Relaxed structures: MgZn7O8

Biaxial strain was applied to MgZn7O8 in the (100) plane. Positive strain is tensile. Indices refer to the conventional cell of the ordered crystal (Cm). On the hexagonal axes of the simpler crystal in which Mg and Zn aren't told apart, (100) is of the type {10-12}. The atoms and the rest of the lattice relaxed, so that the only stress is the imposed one.

MgZn7O8 (Cm), -1.6% biaxial strain in the (100) plane, relaxed in r2SCAN (VASP):
{"group": "Cm", "cell": {"a": 10.441, "b": 6.385, "c": 7.543, "beta": 131.79}, "sites": [["Mg", "2a", 0.4184, 0, 0.3357], ["O", "2a", 0.1407, 0.5, 0.661], ["O", "2a", 0.1412, 0, 0.6626], ["O", "2a", 0.2253, 0.5, 0.3322], ["O", "2a", 0.2298, 0, 0.3337], ["O", "4b", 0.3923, 0.2488, 0.1645], ["O", "4b", 0.4772, 0.2498, 0.8331], ["Zn", "2a", 0.3322, 0, 0.6668], ["Zn", "2a", 0.3333, 0.5, 0.6681], ["Zn", "2a", 0.416, 0.5, 0.335], ["Zn", "4b", 0.0827, 0.2474, 0.1674], ["Zn", "4b", 0.1688, 0.2514, 0.8374]]}

MgZn7O8 (Cm), -1.6% biaxial strain in the (100) plane, relaxed in PBEsol (VASP):
{"group": "Cm", "cell": {"a": 10.451, "b": 6.378, "c": 7.539, "beta": 131.83}, "sites": [["Mg", "2a", 0.4182, 0, 0.3363], ["O", "2a", 0.1412, 0, 0.6626], ["O", "2a", 0.1419, 0.5, 0.662], ["O", "2a", 0.2258, 0.5, 0.3326], ["O", "2a", 0.2287, 0, 0.3333], ["O", "4b", 0.3923, 0.2491, 0.164], ["O", "4b", 0.4774, 0.2495, 0.833], ["Zn", "2a", 0.3317, 0, 0.6666], ["Zn", "2a", 0.3337, 0.5, 0.6686], ["Zn", "2a", 0.4161, 0.5, 0.3346], ["Zn", "4b", 0.0824, 0.2481, 0.1672], ["Zn", "4b", 0.1687, 0.2514, 0.8375]]}

MgZn7O8 (Cm), -0.8% biaxial strain in the (100) plane, relaxed in r2SCAN (VASP):
{"group": "Cm", "cell": {"a": 10.428, "b": 6.437, "c": 7.604, "beta": 132.31}, "sites": [["Mg", "2a", 0.4181, 0, 0.3345], ["O", "2a", 0.1414, 0.5, 0.6627], ["O", "2a", 0.1417, 0, 0.6645], ["O", "2a", 0.225, 0.5, 0.3324], ["O", "2a", 0.2295, 0, 0.3339], ["O", "4b", 0.3927, 0.2488, 0.1662], ["O", "4b", 0.4769, 0.2498, 0.8334], ["Zn", "2a", 0.3323, 0, 0.6663], ["Zn", "2a", 0.3338, 0.5, 0.6677], ["Zn", "2a", 0.4157, 0.5, 0.3333], ["Zn", "4b", 0.0828, 0.2475, 0.167], ["Zn", "4b", 0.1683, 0.2516, 0.8357]]}

MgZn7O8 (Cm), -0.8% biaxial strain in the (100) plane, relaxed in PBEsol (VASP):
{"group": "Cm", "cell": {"a": 10.438, "b": 6.429, "c": 7.6, "beta": 132.35}, "sites": [["Mg", "2a", 0.4178, 0, 0.3349], ["O", "2a", 0.1417, 0, 0.6644], ["O", "2a", 0.1424, 0.5, 0.6637], ["O", "2a", 0.2255, 0.5, 0.3328], ["O", "2a", 0.2286, 0, 0.3336], ["O", "4b", 0.3927, 0.2493, 0.1657], ["O", "4b", 0.4772, 0.2495, 0.8333], ["Zn", "2a", 0.3319, 0, 0.6661], ["Zn", "2a", 0.3341, 0.5, 0.6683], ["Zn", "2a", 0.4155, 0.5, 0.333], ["Zn", "4b", 0.0825, 0.248, 0.1669], ["Zn", "4b", 0.1682, 0.2515, 0.8357]]}

MgZn7O8 (Cm), +0.8% biaxial strain in the (100) plane, relaxed in r2SCAN (VASP):
{"group": "Cm", "cell": {"a": 10.415, "b": 6.541, "c": 7.587, "beta": 132.28}, "sites": [["Mg", "2a", 0.085, 0, 0.6677], ["O", "2a", 0.3917, 0, 0.6669], ["O", "2a", 0.3951, 0.5, 0.6666], ["O", "2a", 0.4747, 0, 0.3318], ["O", "2a", 0.4766, 0.5, 0.3336], ["O", "4b", 0.143, 0.2507, 0.1665], ["O", "4b", 0.2241, 0.2489, 0.8303], ["Zn", "2a", 0.0847, 0.5, 0.6701], ["Zn", "2a", 0.1669, 0, 0.332], ["Zn", "2a", 0.1671, 0.5, 0.3354], ["Zn", "4b", 0.3347, 0.2517, 0.1674], ["Zn", "4b", 0.4166, 0.2517, 0.8338]]}

MgZn7O8 (Cm), +0.8% biaxial strain in the (100) plane, relaxed in PBEsol (VASP):
{"group": "Cm", "cell": {"a": 10.422, "b": 6.533, "c": 7.587, "beta": 132.35}, "sites": [["Mg", "2a", 0.0848, 0, 0.6677], ["O", "2a", 0.3919, 0, 0.6672], ["O", "2a", 0.3945, 0.5, 0.6664], ["O", "2a", 0.4748, 0, 0.3317], ["O", "2a", 0.4766, 0.5, 0.3327], ["O", "4b", 0.1433, 0.2506, 0.1666], ["O", "4b", 0.2246, 0.2496, 0.8307], ["Zn", "2a", 0.0844, 0.5, 0.6699], ["Zn", "2a", 0.1668, 0.5, 0.3349], ["Zn", "2a", 0.1669, 0, 0.3322], ["Zn", "4b", 0.3347, 0.2517, 0.1674], ["Zn", "4b", 0.4164, 0.2519, 0.8339]]}

MgZn7O8 (Cm), +1.6% biaxial strain in the (100) plane, relaxed in r2SCAN (VASP):
{"group": "Cm", "cell": {"a": 10.416, "b": 6.593, "c": 7.514, "beta": 131.78}, "sites": [["Mg", "2a", 0.0859, 0, 0.6689], ["O", "2a", 0.3916, 0, 0.6672], ["O", "2a", 0.3951, 0.5, 0.6668], ["O", "2a", 0.4734, 0, 0.3296], ["O", "2a", 0.4756, 0.5, 0.3317], ["O", "4b", 0.1429, 0.2507, 0.1668], ["O", "4b", 0.2231, 0.2491, 0.8284], ["Zn", "2a", 0.0854, 0.5, 0.6712], ["Zn", "2a", 0.1674, 0, 0.3323], ["Zn", "2a", 0.1675, 0.5, 0.3357], ["Zn", "4b", 0.3355, 0.2519, 0.1688], ["Zn", "4b", 0.417, 0.2517, 0.8342]]}

MgZn7O8 (Cm), +1.6% biaxial strain in the (100) plane, relaxed in PBEsol (VASP):
{"group": "Cm", "cell": {"a": 10.42, "b": 6.585, "c": 7.513, "beta": 131.83}, "sites": [["Mg", "2a", 0.0856, 0, 0.6689], ["O", "2a", 0.3917, 0, 0.6674], ["O", "2a", 0.3943, 0.5, 0.6665], ["O", "2a", 0.4736, 0, 0.3297], ["O", "2a", 0.4756, 0.5, 0.3309], ["O", "4b", 0.1432, 0.2506, 0.1667], ["O", "4b", 0.2235, 0.2498, 0.8289], ["Zn", "2a", 0.0853, 0.5, 0.6713], ["Zn", "2a", 0.1673, 0.5, 0.3354], ["Zn", "2a", 0.1675, 0, 0.3325], ["Zn", "4b", 0.3356, 0.2518, 0.1688], ["Zn", "4b", 0.4167, 0.2519, 0.8343]]}

MgZn7O8 (Cm), +1.6% biaxial strain in the (100) plane, other dimensions held, relaxed in r2SCAN (VASP):
{"group": "Cm", "cell": {"a": 10.498, "b": 6.593, "c": 7.663, "beta": 132.29}, "sites": [["Mg", "2a", 0.0849, 0, 0.6677], ["O", "2a", 0.3919, 0, 0.6669], ["O", "2a", 0.3947, 0.5, 0.6664], ["O", "2a", 0.475, 0, 0.3321], ["O", "2a", 0.4765, 0.5, 0.3339], ["O", "4b", 0.1429, 0.2504, 0.1665], ["O", "4b", 0.2245, 0.249, 0.8309], ["Zn", "2a", 0.0847, 0.5, 0.6695], ["Zn", "2a", 0.1669, 0, 0.3323], ["Zn", "2a", 0.1671, 0.5, 0.3347], ["Zn", "4b", 0.3346, 0.2515, 0.1672], ["Zn", "4b", 0.4166, 0.2517, 0.8336]]}

MgZn7O8 (Cm), +1.6% biaxial strain in the (100) plane, other dimensions held, relaxed in PBEsol (VASP):
{"group": "Cm", "cell": {"a": 10.506, "b": 6.585, "c": 7.661, "beta": 132.37}, "sites": [["Mg", "2a", 0.0847, 0, 0.6675], ["O", "2a", 0.3919, 0, 0.6671], ["O", "2a", 0.3942, 0.5, 0.6663], ["O", "2a", 0.475, 0, 0.3321], ["O", "2a", 0.4766, 0.5, 0.3328], ["O", "4b", 0.1433, 0.2505, 0.1665], ["O", "4b", 0.2249, 0.2497, 0.8312], ["Zn", "2a", 0.0845, 0.5, 0.6697], ["Zn", "2a", 0.1668, 0.5, 0.3347], ["Zn", "2a", 0.1669, 0, 0.3322], ["Zn", "4b", 0.3345, 0.2518, 0.1671], ["Zn", "4b", 0.4164, 0.2519, 0.8339]]}
